Ti2SiGeO8 (Imm2)

This crystal was built from SnGeO4 (Fdd2; itself made from SnO2 by substitution) by replacing 50% of the Ge by Si in an ordered pattern, then replacing Sn by Ti.

How was it computed?
We optimised the atoms and lattice with plane-wave r2SCAN in VASP, keeping the symmetry. We then ran the hybrid HSE03 (VASP) on the result. For comparison we relaxed it with PBEsol (Quantum ESPRESSO) and the machine-learned potential SevenNet-0+D3(BJ).

Computing times, on virtual CPUs of a shared Intel Xeon server
Method | k-points | One run
r2SCAN (VASP) | 6×6×6 | not given
r2SCAN (GPAW) | 6×6×6 | 7 min on 6 CPUs
PBEsol (Quantum ESPRESSO) | 6×6×6 | not given
LAK (VASP) | 6×6×6 | not given
HSE03 (VASP) | 3×3×3 | not given
SevenNet-0+D3(BJ) | n/a | under 1 s on 1 CPU
One run is the wall time to compute the 12-atom cell from scratch, at fixed geometry with those k-points, plus any analysis of its bands, orbitals and charges, which differs between methods.

Where are the atoms?
Orthorhombic, Imm2 (No. 44), with a = 6.253 Å, b = 6.294 Å, c = 5.797 Å
O 4c (0.311, 0, 0.977), 4d (0, 0.197, 0.742), 4c (0.310, 0, 0.520), 4d (0, 0.201, 0.257)
Si 2b (0, 1/2, 0.253)
Ge 2a (0, 0, 0.503)
Ti 2b (1/2, 0, 0.249), 2a (0, 0, 0.002)

Ti has 6 O at 1.91 to 1.97 Å; Si has 6 O at 1.76 to 1.88 Å; Ge has 6 O at 1.86 to 1.94 Å.

What does the calculation predict?
Property | r2SCAN | HSE03 | PBEsol | SevenNet-0+D3(BJ)
Band gap (eV) | 1.93 | 2.91 | 1.41 | n/a
Formation energy (eV/atom) | −2.809 | n/a | −2.645 | −2.618
Volume per atom (Å³) | 9.51 | n/a | 9.50 | 9.59
Bulk modulus (GPa) | n/a | n/a | n/a | 238
Harmonic-mean electron mass (m_e) | 1.399 | n/a | 1.167 | n/a
Harmonic-mean hole mass (m_e) | 1.59 | n/a | 1.61 | n/a

In r2SCAN the gap is direct; the valence edge is mainly O p; the conduction edge is mainly Ti d.

What is known of its stability?
At 0 K, SevenNet-0+D3(BJ) finds no imaginary vibration in a supercell of 48 atoms.